Relaxed structures: NiAs2O4

In NiAs2O4, one As atom in 8 was replaced by Zn or Sn. All runs used one cell of 28 atoms, in which the atoms and the lattice relaxed.

Zn substituting for As in NiAs2O4 (P42/mbc), 1 in 8, spin-polarized, relaxed in PBEsol (VASP):
28
Lattice="0 0 5.7845 8.1412 -0.0484 0 -0.0496 8.056 0" pbc="T T T"
O 5.132 0.811 0
Zn 1.779 1.772 0
As 5.459 2.543 0
O 0.887 3.39 0
O 7.013 4.852 0
As 2.56 5.424 0
As 6.722 6.598 0
O 2.973 7.141 0
O 6.66 2.537 1.444
O 1.356 5.557 1.443
Ni 8.103 4.019 1.467
O 5.542 6.567 1.461
Ni 4.022 7.991 1.463
O 2.51 1.225 1.613
O 4.948 1.035 2.892
As 6.687 1.326 2.892
As 2.58 2.496 2.892
O 0.811 2.971 2.892
O 7.237 5.019 2.892
As 5.481 5.351 2.892
As 1.476 6.765 2.892
O 3.243 6.828 2.892
O 2.51 1.225 4.172
O 6.66 2.537 4.34
Ni 8.103 4.019 4.318
O 1.356 5.557 4.341
O 5.542 6.567 4.323
Ni 4.022 7.991 4.322

Sn substituting for As in NiAs2O4 (P42/mbc), 1 in 8, spin-polarized, relaxed in PBEsol (VASP):
28
Lattice="0 0 5.6975 8.2494 0.0514 0 0.0498 7.9895 0" pbc="T T T"
O 5.28 0.853 0
Sn 1.214 1.188 0
As 5.568 2.596 0
O 1.022 3.299 0
O 7.208 4.879 0
As 2.687 5.428 0
As 6.847 6.626 0
O 3.064 7.172 0
Ni 4.135 0.033 1.438
O 6.794 2.605 1.428
Ni 0.051 4.022 1.436
O 1.467 5.532 1.423
O 5.636 6.541 1.431
O 2.702 1.45 1.496
O 5.06 1.11 2.849
As 6.799 1.377 2.849
As 2.707 2.643 2.849
O 0.892 2.967 2.849
O 7.413 5.089 2.849
As 5.639 5.323 2.849
As 1.582 6.749 2.849
O 3.342 6.866 2.849
O 2.702 1.45 4.201
Ni 4.135 0.033 4.26
O 6.794 2.605 4.27
Ni 0.051 4.022 4.261
O 1.467 5.532 4.274
O 5.636 6.541 4.266
